Relaxed structures: GdScO3

In GdScO3, a fraction x of the Sc atoms was replaced by Lu. Every composition used one cell of 20 atoms with 4 of these sites, and the atoms and the lattice relaxed.

GdLuO3 (Pnma), spin-polarized, relaxed in PBE:
{"group": "Pnma", "cell": {"a": 5.934, "b": 8.359, "c": 5.671}, "sites": [["Gd", "4c", 0.0536, 0.75, 0.9805], ["Lu", "4b", 0, 0, 0.5], ["O", "4c", 0.0699, 0.25, 0.6418], ["O", "8d", 0.1911, 0.0754, 0.1878]]}
